Relaxed structures: BeZn2SeTe2

In BeZn2SeTe2, every Zn atom was replaced by Mg, Cd or Hg. Each began in the structure of BeZn2SeTe2, and the atoms and the lattice relaxed within its symmetry.

BeZn2SeTe2 (Imm2), relaxed in PBEsol (VASP):
{"group": "Imm2", "cell": {"a": 4.064, "b": 12.272, "c": 5.763}, "sites": [["Be", "2b", 0, 0.5, 0.4777], ["Se", "2a", 0, 0, 0.7793], ["Te", "4d", 0, 0.3427, 0.7331], ["Zn", "4d", 0, 0.1555, 0.5134]]}

BeMg2SeTe2 (Imm2), relaxed in PBEsol (VASP):
{"group": "Imm2", "cell": {"a": 4.143, "b": 12.883, "c": 6.045}, "sites": [["Be", "2b", 0, 0.5, 0.5176], ["Mg", "4d", 0, 0.1531, 0.4816], ["Se", "2a", 0, 0, 0.2073], ["Te", "4d", 0, 0.3476, 0.281]]}

BeMg2SeTe2 (Imm2), relaxed in r2SCAN (VASP):
{"group": "Imm2", "cell": {"a": 4.184, "b": 12.932, "c": 6.055}, "sites": [["Be", "2b", 0, 0.5, 0.5163], ["Mg", "4d", 0, 0.1533, 0.4826], ["Se", "2a", 0, 0, 0.2109], ["Te", "4d", 0, 0.3468, 0.2788]]}

BeCd2SeTe2 (Imm2), relaxed in HSE06 (VASP):
{"group": "Imm2", "cell": {"a": 4.228, "b": 13.02, "c": 6.156}, "sites": [["Be", "2b", 0, 0.5, 0.484], ["Cd", "4d", 0, 0.1537, 0.5159], ["Se", "2a", 0, 0, 0.8007], ["Te", "4d", 0, 0.3492, 0.7168]]}

BeCd2SeTe2 (Imm2), relaxed in PBEsol (VASP):
{"group": "Imm2", "cell": {"a": 4.199, "b": 12.905, "c": 6.1}, "sites": [["Be", "2b", 0, 0.5, 0.4817], ["Cd", "4d", 0, 0.1537, 0.5162], ["Se", "2a", 0, 0, 0.8013], ["Te", "4d", 0, 0.3489, 0.7173]]}

BeCd2SeTe2 (Imm2), relaxed in r2SCAN (VASP):
{"group": "Imm2", "cell": {"a": 4.237, "b": 13.04, "c": 6.154}, "sites": [["Be", "2b", 0, 0.5, 0.4836], ["Cd", "4d", 0, 0.1536, 0.516], ["Se", "2a", 0, 0, 0.8001], ["Te", "4d", 0, 0.3488, 0.7172]]}

BeHg2SeTe2 (Imm2), relaxed in PBEsol (VASP):
{"group": "Imm2", "cell": {"a": 4.221, "b": 12.9, "c": 6.124}, "sites": [["Be", "2b", 0, 0.5, 0.5206], ["Hg", "4d", 0, 0.1547, 0.4837], ["Se", "2a", 0, 0, 0.1962], ["Te", "4d", 0, 0.3499, 0.2829]]}

BeHg2SeTe2 (Imm2), relaxed in r2SCAN (VASP):
{"group": "Imm2", "cell": {"a": 4.25, "b": 13.025, "c": 6.18}, "sites": [["Be", "2b", 0, 0.5, 0.4813], ["Hg", "4d", 0, 0.1545, 0.516], ["Se", "2a", 0, 0, 0.803], ["Te", "4d", 0, 0.3497, 0.7168]]}

BeCd2SeTe2 (Imm2), held on the lattice of BeZn2SeTe2, relaxed in HSE06 (VASP):
{"group": "Imm2", "cell": {"a": 4.092, "b": 12.389, "c": 5.823}, "sites": [["Be", "2b", 0, 0.5, 0.5243], ["Cd", "4d", 0, 0.1524, 0.4828], ["Se", "2a", 0, 0, 0.19], ["Te", "4d", 0, 0.3498, 0.2851]]}

BeCd2SeTe2 (Imm2), held on the lattice of BeZn2SeTe2, relaxed in PBEsol (VASP):
{"group": "Imm2", "cell": {"a": 4.064, "b": 12.271, "c": 5.763}, "sites": [["Be", "2b", 0, 0.5, 0.5269], ["Cd", "4d", 0, 0.1517, 0.4827], ["Se", "2a", 0, 0, 0.1875], ["Te", "4d", 0, 0.3494, 0.2851]]}

BeCd2SeTe2 (Imm2), held on the lattice of BeZn2SeTe2, relaxed in r2SCAN (VASP):
{"group": "Imm2", "cell": {"a": 4.092, "b": 12.365, "c": 5.804}, "sites": [["Be", "2b", 0, 0.5, 0.4748], ["Cd", "4d", 0, 0.1521, 0.5171], ["Se", "2a", 0, 0, 0.8105], ["Te", "4d", 0, 0.3494, 0.7152]]}
